Tetragonal AuCuFe2Bi2 from first principles

AuCuFe2Bi2 was modelled from AuCuMn2As2 (P-4m2; itself made from CuMnAs by substitution) by replacing Mn by Fe, then replacing As by Bi.

Structure relaxed by PBE in the program VASP. Relaxed separately: the machine-learned potential MACE-MPA-0.

Computing times, on virtual CPUs of a shared server
Method | k-points | One run
PBE (VASP) | 10×10×5 | 4.7 min on 2 CPUs
MACE-MPA-0 | n/a | under 1 s on 1 CPU
One run is the wall time to compute the 6-atom cell from scratch, at fixed geometry with those k-points, plus any analysis of its bands, orbitals and charges, which differs between methods.

The density of states is a broadened average over interpolated bands, and can be 20% or more from the value at the Fermi level itself. The spins were started parallel, and another order may lie lower.

Property | Method and value
Formation energy (eV/atom) | PBE gives 0.307, MACE-MPA-0 gives 0.298
Spin moment per atom (μB) | PBE gives 0.81
Volume per atom (Å³) | PBE gives 18.74, MACE-MPA-0 gives 18.88
Bulk modulus (GPa) | MACE-MPA-0 gives 76
Density of states at E_F (states/eV per atom) | PBE gives 0.90

It has no band gap in PBE, and the states at the Fermi level are mainly Fe d. LDA in the program GPAW has no result, as it didn't converge within the allowed steps.

At 0 K, MACE-MPA-0 finds a vibration that is very soft or unstable. In PBE it is unstable against its elements.

The crystal is tetragonal (P-4m2). Its primitive cell in JSON:
{"lattice_angstrom": [[3.8521, 0.0, 0.0], [0.0, 3.8521, 0.0], [0.0, 0.0, 7.5781]], "species": ["Fe", "Fe", "Cu", "Bi", "Bi", "Au"], "fractional": [[0.0, 0.5, 0.259], [0.5, 0.0, 0.741], [0.5, 0.5, 0.5], [0.0, 0.5, 0.854], [0.5, 0.0, 0.146], [0.0, 0.0, 0.5]]}